Crystal record: Zn4HgSeTe4 (I4mm)

This crystal was derived from Pb4HgSeTe4 (I4mm; itself made from Pb5SeTe4 by substitution) by replacing Pb by Zn.

Method
The DFT code relaxed the cell in r2SCAN, with the DFT code's soft PAW datasets, plane waves to 500 eV, Gaussian smearing of 0.1 eV. A copy was also relaxed with PBEsol, the machine-learned potential PET-OMAD-S and r2SCAN+rVV10.

Computing times, on virtual CPUs of a shared AMD EPYC server
Method | k-points | One run
r2SCAN | 7×7×7 | 3.2 min on 1 CPU
PBEsol | 7×7×7 | 2.1 min on 1 CPU
r2SCAN+rVV10 | 7×7×7 | 85 s on 1 CPU
HSE06 | 7×7×7 | 2.6 min on 16 CPUs
PET-OMAD-S | n/a | under 1 s on 1 CPU
One run is the wall time to compute the 10-atom cell from scratch, at fixed geometry with those k-points, plus any analysis of its bands, orbitals and charges, which differs between methods.

A machine-learned potential finds that this structure, once disturbed, distorts and gains at least 205 meV per atom. The density of states is a broadened average over interpolated bands, and can be 20% or more from the value at the Fermi level itself.

Structure
data_Zn4HgSeTe4
_symmetry_space_group_name_H-M 'I4mm'
_symmetry_Int_Tables_number 107
_cell_length_a 3.884
_cell_length_b 3.884
_cell_length_c 33.536
_cell_angle_alpha 90
_cell_angle_beta 90
_cell_angle_gamma 90
loop_
_atom_site_label
_atom_site_fract_x
_atom_site_fract_y
_atom_site_fract_z
Se1 0 0 0.4865
Te1 0 0 0.0797
Te2 0 0 0.694
Te3 0 0 0.2937
Te4 0 0 0.8933
Hg1 0 0 0.6098
Zn1 0 0 0.8142
Zn2 0 0 0.2148
Zn3 0 0 0.4142
Zn4 0 0 0.9998

Properties
Formation energy (eV/atom): r2SCAN gives −0.262, PBEsol gives −0.178, PET-OMAD-S gives −0.181, r2SCAN+rVV10 gives −0.257
Volume per atom (Å³): r2SCAN gives 25.29, PBEsol gives 24.38, PET-OMAD-S gives 24.51, r2SCAN+rVV10 gives 24.78
Density of states at E_F (states/eV per atom): r2SCAN gives 0.24, PBEsol gives 0.27, r2SCAN+rVV10 gives 0.23

It has no band gap in r2SCAN, and the states at the Fermi level are mainly Te p. It has none in HSE06 either.

Stability
At 0 K, PET-OMAD-S finds it unstable, with imaginary vibration at the zone centre (down to 49i cm⁻¹).